Computed properties of NbV2W3 (Cmmm)

NbV2W3 was built from TaV2W3 (Cmmm; itself made from VW by substitution) by replacing Ta by Nb.

Method
LDA: plane-wave DFT (VASP), gave the structure
SevenNet-l3i5: machine-learned potential, relaxed for itself

Computing times, on virtual CPUs of a shared server
Method | k-points | One run
LDA (VASP) | 14×14×3 | 2.4 min on 2 CPUs
SevenNet-l3i5 | n/a | under 1 s on 1 CPU
One run is the wall time to compute the 6-atom cell from scratch, at fixed geometry with those k-points, plus any analysis of its bands, orbitals and charges, which differs between methods.

The density of states is a broadened average over interpolated bands, and can be 20% or more from the value at the Fermi level itself. A review of the runs doubts the density of states from LDA (VASP), as the k-mesh, or the interpolation on it, may be too coarse.

Structure
The crystal is orthorhombic (Cmmm). Its primitive cell in POSCAR format:
NbV2W3
1.0
1.5508 0 2.2121
1.5508 0 -2.2121
0 12.9239 0
V Nb W
2 1 3
Direct
0 0 0.3393
0 0 0.6607
0 0 0
0.5 0.5 0.5
0.5 0.5 0.8211
0.5 0.5 0.1789

Stability
At 0 K, SevenNet-l3i5 finds no imaginary vibration at the zone centre.

Properties
Property | LDA | SevenNet-l3i5
Formation energy (eV/atom) | −0.061 | −0.103
Volume per atom (Å³) | 14.78 | 15.63
Bulk modulus (GPa) | n/a | 268
Density of states at E_F (states/eV per atom) | 0.74 | n/a

It has no band gap in LDA, and the states at the Fermi level are mainly V d and W d.